Relaxed structures: MnAlGe

In MnAlGe, one Al atom in 8 was replaced by Fe, Co or As. All runs used one cell of 24 atoms, in which the atoms and the lattice relaxed.

Fe substituting for Al in MnAlGe (P4/nmm), 1 in 8, spin-polarized, relaxed in r2SCAN:
{"group": "I4mm", "cell": {"a": 7.678, "c": 12.008}, "sites": [["Al", "2a", 0, 0, 0.6524], ["Al", "4b", 0, 0.5, 0.15], ["Al", "8c", 0.2472, 0.2472, 0.3492], ["Fe", "2a", 0, 0, 0.1484], ["Ge", "2a", 0, 0, 0.359], ["Ge", "2a", 0, 0, 0.8598], ["Ge", "4b", 0, 0.5, 0.3592], ["Ge", "8c", 0.2443, 0.2443, 0.1407], ["Mn", "8d", 0, 0.2485, 0.5022], ["Mn", "8d", 0, 0.2516, 0.9983]]}

Fe substituting for Al in MnAlGe (P4/nmm), 1 in 8, spin-polarized, relaxed in PBEsol:
{"group": "I4mm", "cell": {"a": 7.642, "c": 11.675}, "sites": [["Al", "2a", 0, 0, 0.6512], ["Al", "4b", 0, 0.5, 0.1479], ["Al", "8c", 0.2487, 0.2487, 0.3532], ["Fe", "2a", 0, 0, 0.1337], ["Ge", "2a", 0, 0, 0.354], ["Ge", "2a", 0, 0, 0.8667], ["Ge", "4b", 0, 0.5, 0.3636], ["Ge", "8c", 0.2417, 0.2417, 0.1387], ["Mn", "8d", 0, 0.2477, 0.5014], ["Mn", "8d", 0, 0.2527, 0.9996]]}

Co substituting for Al in MnAlGe (P4/nmm), 1 in 8, spin-polarized, relaxed in r2SCAN:
{"group": "I4mm", "cell": {"a": 7.661, "c": 11.968}, "sites": [["Al", "2a", 0, 0, 0.6525], ["Al", "4b", 0, 0.5, 0.1509], ["Al", "8c", 0.2482, 0.2482, 0.3504], ["Co", "2a", 0, 0, 0.1382], ["Ge", "2a", 0, 0, 0.3512], ["Ge", "2a", 0, 0, 0.8615], ["Ge", "4b", 0, 0.5, 0.3602], ["Ge", "8c", 0.2436, 0.2436, 0.1422], ["Mn", "8d", 0, 0.2476, 0.5012], ["Mn", "8d", 0, 0.2527, 0.9999]]}

Co substituting for Al in MnAlGe (P4/nmm), 1 in 8, spin-polarized, relaxed in PBEsol:
{"group": "I4mm", "cell": {"a": 7.628, "c": 11.7}, "sites": [["Al", "2a", 0, 0, 0.6498], ["Al", "4b", 0, 0.5, 0.1479], ["Al", "8c", 0.2493, 0.2493, 0.353], ["Co", "2a", 0, 0, 0.1377], ["Ge", "2a", 0, 0, 0.3533], ["Ge", "2a", 0, 0, 0.8644], ["Ge", "4b", 0, 0.5, 0.3632], ["Ge", "8c", 0.2408, 0.2408, 0.1396], ["Mn", "8d", 0, 0.2479, 0.5012], ["Mn", "8d", 0, 0.2514, 0.9994]]}

As substituting for Al in MnAlGe (P4/nmm), 1 in 8, spin-polarized, relaxed in r2SCAN:
{"group": "I4mm", "cell": {"a": 7.85, "c": 11.94}, "sites": [["Al", "2a", 0, 0, 0.6464], ["Al", "4b", 0, 0.5, 0.1503], ["Al", "8c", 0.2487, 0.2487, 0.8512], ["As", "2a", 0, 0, 0.1406], ["Ge", "2a", 0, 0, 0.3635], ["Ge", "2a", 0, 0, 0.857], ["Ge", "4b", 0, 0.5, 0.3593], ["Ge", "8c", 0.2433, 0.2433, 0.6419], ["Mn", "8d", 0, 0.2508, 0.4992], ["Mn", "8d", 0, 0.2523, 0.001]]}

As substituting for Al in MnAlGe (P4/nmm), 1 in 8, spin-polarized, relaxed in PBEsol:
{"group": "I4mm", "cell": {"a": 7.81, "c": 11.347}, "sites": [["Al", "2a", 0, 0, 0.6456], ["Al", "4b", 0, 0.5, 0.1443], ["Al", "8c", 0.2455, 0.2455, 0.8566], ["As", "2a", 0, 0, 0.1301], ["Ge", "2a", 0, 0, 0.3594], ["Ge", "2a", 0, 0, 0.8669], ["Ge", "4b", 0, 0.5, 0.3666], ["Ge", "8c", 0.2423, 0.2423, 0.6354], ["Mn", "8d", 0, 0.246, 0.4963], ["Mn", "8d", 0, 0.2487, 0.0057]]}
